TmCrB4 (Pbam)

The starting structure is Materials Project mp-1191371.

VASP relaxed the atoms and the lattice in PBE, with PBE PAW potentials (B, Cr_pv, Tm_3), a 520 eV cutoff, Gaussian smearing of 0.1 eV and 5×2×8 k-points along the computed cell's own vectors. The spins are collinear and spin–orbit coupling is left out, so no moment has an orbital part. An atom's moment is the part within a sphere round it, so the atoms' moments needn't add up to the cell's. In a test, such moments on V to Ni lay typically 0.2 to 0.4 μB from measured ordered moments. In a test, a search of spin orders like the one below ended with antiparallel spins for three in four known antiferromagnets, and with parallel ones for seven in eight ferromagnets.

Computing times, on virtual CPUs of a shared server
Method | k-points | Work | Runs | Total CPU time
PBE (VASP) | 5×2×8 | 1 cell of 24 atoms, relaxed | 6 | 4.4 h
A total includes any relaxation, mostly from another method's geometry, and further runs for band edges, spin states, other properties or references, whose cells and meshes can differ.

The 4f electrons of Tm are frozen in the core, as in Tm³⁺, so no computed moment includes theirs. By Hund's rules the free ion has 7 μB, from spin and orbit together, and a crystal's field can lower that. The PBE formation energy is against the pure elements, each relaxed by the same method, and has no fitted corrections. In a test on known compounds, such values lay typically 0.05 eV per atom from measured enthalpies, and over 0.18 in one case of ten. It doesn't show whether the crystal is stable against other compounds.

The crystal is orthorhombic (Pbam). Its 24-atom cell in JSON:
{"lattice_angstrom": [[5.8961, 0.0, 0.0], [0.0, 11.3901, 0.0], [0.0, 0.0, 3.4058]], "species": ["B", "B", "B", "B", "B", "B", "B", "B", "B", "B", "B", "B", "B", "B", "B", "B", "Cr", "Cr", "Cr", "Cr", "Tm", "Tm", "Tm", "Tm"], "fractional": [[0.7828, 0.1846, 0.5], [0.2172, 0.8154, 0.5], [0.2828, 0.3154, 0.5], [0.7172, 0.6846, 0.5], [0.8638, 0.0323, 0.5], [0.1362, 0.9677, 0.5], [0.3638, 0.4677, 0.5], [0.6362, 0.5323, 0.5], [0.8861, 0.4528, 0.5], [0.1139, 0.5472, 0.5], [0.3861, 0.0472, 0.5], [0.6139, 0.9528, 0.5], [0.9756, 0.3077, 0.5], [0.0244, 0.6923, 0.5], [0.4756, 0.1923, 0.5], [0.5244, 0.8077, 0.5], [0.6246, 0.0811, 0.0], [0.3754, 0.9189, 0.0], [0.1246, 0.4189, 0.0], [0.8754, 0.5811, 0.0], [0.625, 0.3494, 0.0], [0.375, 0.6506, 0.0], [0.125, 0.1506, 0.0], [0.875, 0.8494, 0.0]]}

Spin moments in μB, without the 4f electrons of Tm, in the same order of atoms:
PBE: −0.02 0.02 0.02 −0.02 −0.02 0.02 0.02 −0.02 0.00 0.00 0.00 0.00 0.02 −0.02 −0.02 0.02 0.98 −0.98 −0.98 0.98 0.00 0.00 0.00 0.00

Net spin moment of the 24-atom cell, without the 4f electrons of Tm: PBE gives 0.00 μB
Formation energy: PBE gives −0.699 eV/atom
Volume: PBE gives 9.53 Å³ per atom

In PBE the state given has antiparallel spins that cancel, and a gap at the computed k-points. Its spins started with sizes of 3 μB on Cr. The crystal was first relaxed from a start with parallel spins, and two other patterns of signs were then tried at that geometry. The lower lay 33 meV per atom of Cr below the first state, so it was relaxed in its turn and is the one given. The first had no atom with a moment of 0.1 μB or more, with a net moment of 0.00 μB for this cell. An order that wasn't tried may lie lower. The relaxation kept the symmetry of the atoms and their starting spins. Any distortions of under 0.02 Å were then averaged out.